Relaxed structures: LiAg2

In LiAg2, every Ag atom was replaced by Cu, In or Au. Each began in the structure of LiAg2, and the atoms and the lattice relaxed within its symmetry.

LiIn2 (P-3m1), relaxed in PBE (GPAW):
{"group": "P-3m1", "cell": {"a": 3.331, "c": 7.207}, "sites": [["In", "2d", "1/3", "2/3", 0.6826], ["Li", "1a", 0, 0, 0]]}

LiCu2 (P-3m1), held on the lattice of LiAg2, relaxed in PBE (GPAW):
{"group": "P-3m1", "cell": {"a": 2.921, "c": 6.897}, "sites": [["Cu", "2d", "1/3", "2/3", 0.6456], ["Li", "1a", 0, 0, 0]]}
